Relaxed structures: Rb4PtAs2

Films of Rb4PtAs2 with (11-20) faces were cut to different thicknesses. Each has the bulk's composition, and bare surfaces. Indices refer to the conventional cell of the ordered crystal (R-3m). The in-plane lattice was held at the bulk's, and all atoms relaxed.

The (11-20) surface of Rb4PtAs2 (R-3m), 5.8 Å film, relaxed in r2SCAN:
14
Lattice="9.994 -0.0093 0 -3.4402 9.5694 0 0 0 15.9003" pbc="T T F"
Rb 8.343 2.048 6.053
Rb -1.789 7.512 6.053
Rb 2.924 2.77 6.437
Rb 3.63 6.79 6.437
As 6.016 4.452 7.205
As 0.537 5.109 7.205
Pt -1.72 4.785 7.728
Pt 0 0 8.172
As 2.257 0.324 8.695
As 4.296 9.236 8.695
Rb 5.35 2.005 9.463
Rb 1.204 7.555 9.463
Rb -0.069 2.727 9.847
Rb 6.623 6.833 9.847

The (11-20) surface of Rb4PtAs2 (R-3m), 5.8 Å film, relaxed in PBEsol:
14
Lattice="9.8997 0 0 -3.3989 9.4547 0 0 0 15.9003" pbc="T T F"
Rb 8.253 1.992 6.085
Rb -1.752 7.463 6.085
Rb 2.896 2.739 6.443
Rb 3.604 6.716 6.443
As 5.942 4.383 7.202
As 0.559 5.072 7.202
Pt -1.699 4.727 7.681
Pt 0 0 8.219
As 2.258 0.344 8.698
As 4.242 9.111 8.698
Rb 5.304 1.988 9.457
Rb 1.197 7.467 9.457
Rb -0.053 2.736 9.815
Rb 6.554 6.719 9.815

The (11-20) surface of Rb4PtAs2 (R-3m), 8.7 Å film, relaxed in r2SCAN:
21
Lattice="9.994 -0.0093 0 -3.4402 9.5694 0 0 0 18.8007" pbc="T T F"
Rb 8.349 1.502 6.501
Rb 2.861 2.812 6.505
As 6.036 4.144 6.544
As 0.518 5.416 6.544
Rb 3.692 6.748 6.505
Rb -1.795 8.058 6.501
Pt -1.72 4.785 6.64
Pt 0 0 9.4
As 2.255 0.711 9.4
Rb 5.535 2.041 9.4
Rb -0.145 3.45 9.4
Rb 6.699 6.111 9.4
Rb 1.019 7.52 9.4
As 4.299 8.849 9.4
Pt -1.72 4.785 12.161
Rb 8.349 1.502 12.299
Rb 2.861 2.812 12.296
As 6.036 4.144 12.257
As 0.518 5.416 12.257
Rb 3.692 6.748 12.296
Rb -1.795 8.058 12.299

The (11-20) surface of Rb4PtAs2 (R-3m), 8.7 Å film, relaxed in PBEsol:
21
Lattice="9.8997 0 0 -3.3989 9.4547 0 0 0 18.8007" pbc="T T F"
Rb 8.255 1.486 6.526
Rb 2.83 2.783 6.549
Rb 3.671 6.672 6.549
Rb -1.755 7.969 6.526
As 5.967 4.095 6.576
As 0.534 5.359 6.576
Pt -1.699 4.727 6.665
Pt 0 0 9.4
As 2.246 0.713 9.4
Rb 5.488 2.021 9.4
Rb -0.14 3.417 9.4
Rb 6.64 6.037 9.4
Rb 1.013 7.434 9.4
As 4.255 8.742 9.4
Pt -1.699 4.727 12.136
As 5.967 4.095 12.225
As 0.534 5.359 12.225
Rb 8.255 1.486 12.275
Rb 2.83 2.783 12.252
Rb 3.671 6.672 12.252
Rb -1.755 7.969 12.275

The (11-20) surface of Rb4PtAs2 (R-3m), 11.6 Å film, relaxed in r2SCAN:
28
Lattice="9.994 -0.0093 0 -3.4402 9.5694 0 0 0 21.701" pbc="T T F"
Rb 8.423 1.579 6.419
Rb 2.883 2.817 6.414
Rb 3.67 6.743 6.414
Rb -1.869 7.981 6.419
As 6.032 4.186 6.66
As 0.521 5.374 6.66
Pt -1.72 4.785 6.836
Pt 0 0 9.096
As 2.231 0.754 9.148
As 4.323 8.806 9.148
Rb 5.532 2.026 9.443
Rb 1.022 7.534 9.443
Rb -0.124 3.51 9.603
Rb 6.678 6.05 9.603
Rb 8.398 1.265 12.098
Rb -1.844 8.295 12.098
Rb 2.742 2.749 12.258
Rb 3.812 6.811 12.258
As 6.043 4.022 12.553
Pt -1.72 4.785 12.605
As 0.511 5.539 12.553
Pt 0 0 14.865
As 2.241 0.59 15.041
As 4.312 8.971 15.041
Rb 5.391 1.959 15.287
Rb -0.149 3.196 15.282
Rb 6.703 6.364 15.282
Rb 1.163 7.602 15.287

The (11-20) surface of Rb4PtAs2 (R-3m), 11.6 Å film, relaxed in PBEsol:
28
Lattice="9.8997 0 0 -3.3989 9.4547 0 0 0 21.701" pbc="T T F"
Rb 8.327 1.559 6.467
Rb 2.849 2.786 6.477
Rb 3.652 6.669 6.477
Rb -1.826 7.896 6.467
As 5.963 4.133 6.711
As 0.538 5.322 6.711
Pt -1.699 4.727 6.866
Pt 0 0 9.109
As 2.222 0.755 9.174
As 4.279 8.7 9.174
Rb 5.481 2.004 9.46
Rb 1.019 7.451 9.46
Rb -0.116 3.477 9.608
Rb 6.617 5.978 9.608
Rb 8.316 1.25 12.093
Rb -1.816 8.204 12.093
Rb 2.719 2.724 12.241
Rb 3.782 6.731 12.241
As 5.978 3.973 12.527
As 0.522 5.482 12.527
Pt -1.699 4.727 12.592
Pt 0 0 14.835
As 2.237 0.595 14.99
As 4.263 8.86 14.99
Rb 5.351 1.941 15.224
Rb -0.127 3.168 15.235
Rb 6.627 6.286 15.235
Rb 1.15 7.514 15.224

The (11-20) surface of Rb4PtAs2 (R-3m), 14.5 Å film, relaxed in r2SCAN:
35
Lattice="9.994 -0.0093 0 -3.4402 9.5694 0 0 0 24.6014" pbc="T T F"
Rb 8.399 1.547 6.413
Rb 2.868 2.818 6.447
Rb 3.686 6.742 6.447
Rb -1.845 8.013 6.413
As 6.036 4.171 6.583
As 0.518 5.39 6.583
Pt -1.72 4.785 6.714
Pt 0 0 9.173
As 2.233 0.74 9.22
As 4.321 8.82 9.22
Rb 5.546 2.018 9.388
Rb 1.008 7.542 9.388
Rb -0.191 3.455 9.509
Rb 6.745 6.106 9.509
Rb 8.395 1.152 12.301
Rb 2.754 2.769 12.301
As 6.07 3.958 12.301
Pt -1.72 4.785 12.301
As 0.484 5.602 12.301
Rb 3.8 6.791 12.301
Rb -1.841 8.409 12.301
Rb -0.191 3.455 15.092
Rb 6.745 6.106 15.092
Rb 5.546 2.018 15.213
Rb 1.008 7.542 15.213
Pt 0 0 15.428
As 2.233 0.74 15.381
As 4.321 8.82 15.381
Pt -1.72 4.785 17.888
As 6.036 4.171 18.018
As 0.518 5.39 18.018
Rb 8.399 1.547 18.188
Rb 2.868 2.818 18.155
Rb 3.686 6.742 18.155
Rb -1.845 8.013 18.188

The (11-20) surface of Rb4PtAs2 (R-3m), 14.5 Å film, relaxed in PBEsol:
35
Lattice="9.8997 0 0 -3.3989 9.4547 0 0 0 24.6014" pbc="T T F"
Rb 8.301 1.527 6.474
Rb 2.832 2.788 6.527
Rb 3.668 6.667 6.527
Rb -1.8 7.927 6.474
As 5.967 4.117 6.653
As 0.534 5.338 6.653
Pt -1.699 4.727 6.77
Pt 0 0 9.2
As 2.226 0.739 9.262
As 4.275 8.716 9.262
Rb 5.496 2 9.426
Rb 1.005 7.455 9.426
Rb -0.182 3.42 9.536
Rb 6.682 6.035 9.536
Rb 8.3 1.141 12.301
Rb 2.729 2.746 12.301
As 6.002 3.915 12.301
Pt -1.699 4.727 12.301
As 0.498 5.54 12.301
Rb 3.772 6.709 12.301
Rb -1.8 8.314 12.301
Rb -0.182 3.42 15.065
Rb 6.682 6.035 15.065
Rb 5.496 2 15.175
Rb 1.005 7.455 15.175
As 2.226 0.739 15.34
As 4.275 8.716 15.34
Pt 0 0 15.401
Pt -1.699 4.727 17.832
As 5.967 4.117 17.949
As 0.534 5.338 17.949
Rb 8.301 1.527 18.127
Rb 2.832 2.788 18.074
Rb 3.668 6.667 18.074
Rb -1.8 7.927 18.127
